Relaxed structures: GeSnO2

In GeSnO2, every O atom was replaced by S or Se. Each began in the structure of GeSnO2, and the atoms and the lattice relaxed within its symmetry.

GeSnSe2 (P4mm), unstable to distortion according to a learned potential, relaxed in rev-vdW-DF2 (VASP) (doubtful):
{"group": "P4mm", "cell": {"a": 5.002, "c": 4.122}, "sites": [["Ge", "1b", 0.5, 0.5, 0.7176], ["Se", "2c", 0, 0.5, 0.9785], ["Sn", "1a", 0, 0, 0.3254]]}

GeSnSe2 (P4mm), unstable to distortion according to a learned potential, relaxed in LDA (GPAW):
{"group": "P4mm", "cell": {"a": 4.872, "c": 4.015}, "sites": [["Ge", "1b", 0.5, 0.5, 0.7107], ["Se", "2c", 0, 0.5, 0.9785], ["Sn", "1a", 0, 0, 0.3322]]}
